Relaxed structures: CuZnGaSe3

In CuZnGaSe3, every Cu atom was replaced by Ag or Au. Each began in the structure of CuZnGaSe3, and the atoms and the lattice relaxed within its symmetry.

CuZnGaSe3 (Cm), relaxed in r2SCAN:
{"group": "Cm", "cell": {"a": 13.153, "b": 3.971, "c": 5.631, "beta": 115.33}, "sites": [["Cu", "2a", 0.0007, 0, 0.9988], ["Ga", "2a", 0.1641, 0.5, 0.6827], ["Se", "2a", 0.0002, 0.5, 0.7618], ["Se", "2a", 0.1642, 0, 0.4199], ["Se", "2a", 0.3354, 0.5, 0.0845], ["Zn", "2a", 0.3365, 0, 0.3409]]}

CuZnGaSe3 (Cm), relaxed in PBEsol:
{"group": "Cm", "cell": {"a": 13.079, "b": 3.956, "c": 5.59, "beta": 115.27}, "sites": [["Cu", "2a", 0.0006, 0, 0.9982], ["Ga", "2a", 0.1642, 0.5, 0.6826], ["Se", "2a", 0.1633, 0, 0.4159], ["Se", "2a", 0.337, 0.5, 0.0861], ["Se", "2a", 0.4995, 0, 0.7647], ["Zn", "2a", 0.3364, 0, 0.3411]]}

AgZnGaSe3 (Cm), relaxed in r2SCAN:
{"group": "Cm", "cell": {"a": 13.564, "b": 4.008, "c": 5.928, "beta": 115.79}, "sites": [["Ag", "2a", 0.0019, 0, 0.0143], ["Ga", "2a", 0.1655, 0.5, 0.6832], ["Se", "2a", 0.1773, 0, 0.4494], ["Se", "2a", 0.3229, 0.5, 0.0863], ["Se", "2a", 0.4994, 0, 0.7217], ["Zn", "2a", 0.334, 0, 0.3337]]}

AuZnGaSe3 (Cm), relaxed in PBEsol:
{"group": "Cm", "cell": {"a": 13.392, "b": 4.026, "c": 5.81, "beta": 115.49}, "sites": [["Au", "2a", 0.003, 0, 0.0128], ["Ga", "2a", 0.1651, 0.5, 0.6823], ["Se", "2a", 0.1739, 0, 0.4403], ["Se", "2a", 0.3272, 0.5, 0.0886], ["Se", "2a", 0.4979, 0, 0.7323], ["Zn", "2a", 0.3339, 0, 0.3323]]}
